Relaxed structures: MnFePd3Ni3

In MnFePd3Ni3, every Mn atom was replaced by Ti, V or Co. Each began in the structure of MnFePd3Ni3, and the atoms and the lattice relaxed within its symmetry.

TiFePd3Ni3 (P-4m2), held on the lattice of MnFePd3Ni3, spin-polarized, relaxed in PBEsol (VASP):
{"group": "P-4m2", "cell": {"a": 3.679, "c": 7.404}, "sites": [["Fe", "1a", 0, 0, 0], ["Ni", "1b", 0.5, 0.5, 0], ["Ni", "2g", 0, 0.5, 0.7645], ["Pd", "1c", 0.5, 0.5, 0.5], ["Pd", "2g", 0, 0.5, 0.2388], ["Ti", "1d", 0, 0, 0.5]]}
